Relaxed structures: Co2AlSi2

Biaxial strain was applied to Co2AlSi2 in the (0001) plane. Positive strain is tensile. The atoms and the rest of the lattice relaxed, so that the only stress is the imposed one.

Co2AlSi2 (P-3m1), relaxed in r2SCAN (VASP):
{"group": "P-3m1", "cell": {"a": 3.891, "c": 4.583}, "sites": [["Al", "1a", 0, 0, 0], ["Co", "2d", "1/3", "2/3", 0.162], ["Si", "2d", "1/3", "2/3", 0.652]]}

Co2AlSi2 (P-3m1), -1% biaxial strain in the (0001) plane, relaxed in r2SCAN (VASP):
{"group": "P-3m1", "cell": {"a": 3.852, "c": 4.608}, "sites": [["Al", "1a", 0, 0, 0], ["Co", "2d", "1/3", "2/3", 0.1632], ["Si", "2d", "1/3", "2/3", 0.6517]]}

Co2AlSi2 (P-3m1), -1% biaxial strain in the (0001) plane, relaxed in PBEsol (VASP):
{"group": "P-3m1", "cell": {"a": 3.856, "c": 4.608}, "sites": [["Al", "1a", 0, 0, 0], ["Co", "2d", "1/3", "2/3", 0.1629], ["Si", "2d", "1/3", "2/3", 0.6517]]}

Co2AlSi2 (P-3m1), -2% biaxial strain in the (0001) plane, relaxed in r2SCAN (VASP):
{"group": "P-3m1", "cell": {"a": 3.813, "c": 4.635}, "sites": [["Al", "1a", 0, 0, 0], ["Co", "2d", "1/3", "2/3", 0.1644], ["Si", "2d", "1/3", "2/3", 0.6511]]}

Co2AlSi2 (P-3m1), -2% biaxial strain in the (0001) plane, relaxed in PBEsol (VASP):
{"group": "P-3m1", "cell": {"a": 3.817, "c": 4.637}, "sites": [["Al", "1a", 0, 0, 0], ["Co", "2d", "1/3", "2/3", 0.1642], ["Si", "2d", "1/3", "2/3", 0.6512]]}

Co2AlSi2 (P-3m1), -3% biaxial strain in the (0001) plane, relaxed in r2SCAN (VASP):
{"group": "P-3m1", "cell": {"a": 3.775, "c": 4.667}, "sites": [["Al", "1a", 0, 0, 0], ["Co", "2d", "1/3", "2/3", 0.1657], ["Si", "2d", "1/3", "2/3", 0.6504]]}

Co2AlSi2 (P-3m1), -3% biaxial strain in the (0001) plane, relaxed in PBEsol (VASP):
{"group": "P-3m1", "cell": {"a": 3.778, "c": 4.67}, "sites": [["Al", "1a", 0, 0, 0], ["Co", "2d", "1/3", "2/3", 0.1656], ["Si", "2d", "1/3", "2/3", 0.6504]]}

Co2AlSi2 (P-3m1), -3% biaxial strain in the (0001) plane, other dimensions held, relaxed in r2SCAN (VASP):
{"group": "P-3m1", "cell": {"a": 3.775, "c": 4.583}, "sites": [["Al", "1a", 0, 0, 0], ["Co", "2d", "1/3", "2/3", 0.1638], ["Si", "2d", "1/3", "2/3", 0.6504]]}

Co2AlSi2 (P-3m1), -3% biaxial strain in the (0001) plane, other dimensions held, relaxed in PBEsol (VASP):
{"group": "P-3m1", "cell": {"a": 3.778, "c": 4.583}, "sites": [["Al", "1a", 0, 0, 0], ["Co", "2d", "1/3", "2/3", 0.1636], ["Si", "2d", "1/3", "2/3", 0.6504]]}
